Relaxed structures: Sc2Co9Ga

In Sc2Co9Ga, every Co atom was replaced by Cu, Pd or Pt. Each began in the structure of Sc2Co9Ga, and the atoms and the lattice relaxed within its symmetry.

Sc2Co9Ga (P4/mmm), spin-polarized, relaxed in r2SCAN (our DFT code):
{"group": "P4/mmm", "cell": {"a": 3.685, "c": 10.949}, "sites": [["Co", "1c", 0.5, 0.5, 0], ["Co", "2e", 0, 0.5, 0.5], ["Co", "2h", 0.5, 0.5, 0.3257], ["Co", "4i", 0, 0.5, 0.1536], ["Ga", "1a", 0, 0, 0], ["Sc", "2g", 0, 0, 0.3286]]}

Sc2Co9Ga (P4/mmm), spin-polarized, relaxed in BEEF-vdW (VASP):
{"group": "P4/mmm", "cell": {"a": 3.756, "c": 10.71}, "sites": [["Co", "1c", 0.5, 0.5, 0], ["Co", "2e", 0, 0.5, 0.5], ["Co", "2h", 0.5, 0.5, 0.3233], ["Co", "4i", 0, 0.5, 0.1528], ["Ga", "1a", 0, 0, 0], ["Sc", "2g", 0, 0, 0.3281]]}

Sc2Co9Ga (P4/mmm), spin-polarized, relaxed in LDA (VASP) (doubtful):
{"group": "P4/mmm", "cell": {"a": 3.56, "c": 10.577}, "sites": [["Co", "1c", 0.5, 0.5, 0], ["Co", "2e", 0, 0.5, 0.5], ["Co", "2h", 0.5, 0.5, 0.3293], ["Co", "4i", 0, 0.5, 0.1554], ["Ga", "1a", 0, 0, 0], ["Sc", "2g", 0, 0, 0.3302]]}

Sc2Co9Ga (P4/mmm), spin-polarized, relaxed in HSE06 (our DFT code):
{"group": "P4/mmm", "cell": {"a": 3.815, "c": 11.152}, "sites": [["Co", "1c", 0.5, 0.5, 0], ["Co", "2e", 0, 0.5, 0.5], ["Co", "2h", 0.5, 0.5, 0.3247], ["Co", "4i", 0, 0.5, 0.1527], ["Ga", "1a", 0, 0, 0], ["Sc", "2g", 0, 0, 0.3286]]}

Sc2Co9Ga (P4/mmm), spin-polarized, relaxed in HISS (our DFT code):
{"group": "P4/mmm", "cell": {"a": 3.827, "c": 11.208}, "sites": [["Co", "1c", 0.5, 0.5, 0], ["Co", "2e", 0, 0.5, 0.5], ["Co", "2h", 0.5, 0.5, 0.3246], ["Co", "4i", 0, 0.5, 0.1524], ["Ga", "1a", 0, 0, 0], ["Sc", "2g", 0, 0, 0.3284]]}

Sc2Cu9Ga (P4/mmm), unstable to distortion according to a learned potential, relaxed in PBEsol (our DFT code):
{"group": "P4/mmm", "cell": {"a": 3.893, "c": 10.483}, "sites": [["Cu", "1c", 0.5, 0.5, 0], ["Cu", "2e", 0, 0.5, 0.5], ["Cu", "2h", 0.5, 0.5, 0.3269], ["Cu", "4i", 0, 0.5, 0.1524], ["Ga", "1a", 0, 0, 0], ["Sc", "2g", 0, 0, 0.324]]}

Sc2Cu9Ga (P4/mmm), unstable to distortion according to a learned potential, relaxed in BEEF-vdW (VASP):
{"group": "P4/mmm", "cell": {"a": 4.003, "c": 10.708}, "sites": [["Cu", "1c", 0.5, 0.5, 0], ["Cu", "2e", 0, 0.5, 0.5], ["Cu", "2h", 0.5, 0.5, 0.3258], ["Cu", "4i", 0, 0.5, 0.1525], ["Ga", "1a", 0, 0, 0], ["Sc", "2g", 0, 0, 0.3242]]}

Sc2Cu9Ga (P4/mmm), unstable to distortion according to a learned potential, relaxed in HISS (our DFT code):
{"group": "P4/mmm", "cell": {"a": 3.993, "c": 10.521}, "sites": [["Cu", "1c", 0.5, 0.5, 0], ["Cu", "2e", 0, 0.5, 0.5], ["Cu", "2h", 0.5, 0.5, 0.3272], ["Cu", "4i", 0, 0.5, 0.1491], ["Ga", "1a", 0, 0, 0], ["Sc", "2g", 0, 0, 0.3209]]}

Sc2Pd9Ga (P4/mmm), relaxed in PBEsol (our DFT code):
{"group": "P4/mmm", "cell": {"a": 3.933, "c": 11.64}, "sites": [["Ga", "1a", 0, 0, 0], ["Pd", "1c", 0.5, 0.5, 0], ["Pd", "2e", 0, 0.5, 0.5], ["Pd", "2h", 0.5, 0.5, 0.3308], ["Pd", "4i", 0, 0.5, 0.1606], ["Sc", "2g", 0, 0, 0.3296]]}

Sc2Pd9Ga (P4/mmm), relaxed in BEEF-vdW (VASP):
{"group": "P4/mmm", "cell": {"a": 4.026, "c": 11.934}, "sites": [["Ga", "1a", 0, 0, 0], ["Pd", "1c", 0.5, 0.5, 0], ["Pd", "2e", 0, 0.5, 0.5], ["Pd", "2h", 0.5, 0.5, 0.3316], ["Pd", "4i", 0, 0.5, 0.1618], ["Sc", "2g", 0, 0, 0.3291]]}

Sc2Pd9Ga (P4/mmm), relaxed in HISS (our DFT code):
{"group": "P4/mmm", "cell": {"a": 3.967, "c": 11.75}, "sites": [["Ga", "1a", 0, 0, 0], ["Pd", "1c", 0.5, 0.5, 0], ["Pd", "2e", 0, 0.5, 0.5], ["Pd", "2h", 0.5, 0.5, 0.3317], ["Pd", "4i", 0, 0.5, 0.1607], ["Sc", "2g", 0, 0, 0.3273]]}

Sc2Pt9Ga (P4/mmm), relaxed in PBEsol (our DFT code):
{"group": "P4/mmm", "cell": {"a": 3.935, "c": 11.777}, "sites": [["Ga", "1a", 0, 0, 0], ["Pt", "1c", 0.5, 0.5, 0], ["Pt", "2e", 0, 0.5, 0.5], ["Pt", "2h", 0.5, 0.5, 0.3309], ["Pt", "4i", 0, 0.5, 0.1632], ["Sc", "2g", 0, 0, 0.3312]]}

Sc2Pt9Ga (P4/mmm), relaxed in BEEF-vdW (VASP):
{"group": "P4/mmm", "cell": {"a": 4.008, "c": 11.999}, "sites": [["Ga", "1a", 0, 0, 0], ["Pt", "1c", 0.5, 0.5, 0], ["Pt", "2e", 0, 0.5, 0.5], ["Pt", "2h", 0.5, 0.5, 0.3311], ["Pt", "4i", 0, 0.5, 0.1637], ["Sc", "2g", 0, 0, 0.331]]}

Sc2Pt9Ga (P4/mmm), relaxed in LDA (VASP):
{"group": "P4/mmm", "cell": {"a": 3.914, "c": 11.714}, "sites": [["Ga", "1a", 0, 0, 0], ["Pt", "1c", 0.5, 0.5, 0], ["Pt", "2e", 0, 0.5, 0.5], ["Pt", "2h", 0.5, 0.5, 0.331], ["Pt", "4i", 0, 0.5, 0.1633], ["Sc", "2g", 0, 0, 0.3313]]}

Sc2Pt9Ga (P4/mmm), relaxed in HSE06 (our DFT code):
{"group": "P4/mmm", "cell": {"a": 3.95, "c": 11.826}, "sites": [["Ga", "1a", 0, 0, 0], ["Pt", "1c", 0.5, 0.5, 0], ["Pt", "2e", 0, 0.5, 0.5], ["Pt", "2h", 0.5, 0.5, 0.3303], ["Pt", "4i", 0, 0.5, 0.1623], ["Sc", "2g", 0, 0, 0.3308]]}

Sc2Pt9Ga (P4/mmm), relaxed in HISS (our DFT code):
{"group": "P4/mmm", "cell": {"a": 3.939, "c": 11.791}, "sites": [["Ga", "1a", 0, 0, 0], ["Pt", "1c", 0.5, 0.5, 0], ["Pt", "2e", 0, 0.5, 0.5], ["Pt", "2h", 0.5, 0.5, 0.33], ["Pt", "4i", 0, 0.5, 0.1619], ["Sc", "2g", 0, 0, 0.3307]]}

Sc2Cu9Ga (P4/mmm), held on the lattice of Sc2Co9Ga, relaxed in r2SCAN (our DFT code):
{"group": "P4/mmm", "cell": {"a": 3.685, "c": 10.949}, "sites": [["Cu", "1c", 0.5, 0.5, 0], ["Cu", "2e", 0, 0.5, 0.5], ["Cu", "2h", 0.5, 0.5, 0.3273], ["Cu", "4i", 0, 0.5, 0.1546], ["Ga", "1a", 0, 0, 0], ["Sc", "2g", 0, 0, 0.3253]]}

Sc2Cu9Ga (P4/mmm), held on the lattice of Sc2Co9Ga, relaxed in PBEsol (our DFT code):
{"group": "P4/mmm", "cell": {"a": 3.659, "c": 10.636}, "sites": [["Cu", "1c", 0.5, 0.5, 0], ["Cu", "2e", 0, 0.5, 0.5], ["Cu", "2h", 0.5, 0.5, 0.3287], ["Cu", "4i", 0, 0.5, 0.1557], ["Ga", "1a", 0, 0, 0], ["Sc", "2g", 0, 0, 0.3256]]}

Sc2Cu9Ga (P4/mmm), held on the lattice of Sc2Co9Ga, relaxed in BEEF-vdW (VASP):
{"group": "P4/mmm", "cell": {"a": 3.756, "c": 10.712}, "sites": [["Cu", "1c", 0.5, 0.5, 0], ["Cu", "2e", 0, 0.5, 0.5], ["Cu", "2h", 0.5, 0.5, 0.328], ["Cu", "4i", 0, 0.5, 0.1555], ["Ga", "1a", 0, 0, 0], ["Sc", "2g", 0, 0, 0.3258]]}

Sc2Cu9Ga (P4/mmm), held on the lattice of Sc2Co9Ga, relaxed in HISS (our DFT code):
{"group": "P4/mmm", "cell": {"a": 3.828, "c": 11.207}, "sites": [["Cu", "1c", 0.5, 0.5, 0], ["Cu", "2e", 0, 0.5, 0.5], ["Cu", "2h", 0.5, 0.5, 0.3251], ["Cu", "4i", 0, 0.5, 0.1524], ["Ga", "1a", 0, 0, 0], ["Sc", "2g", 0, 0, 0.3242]]}
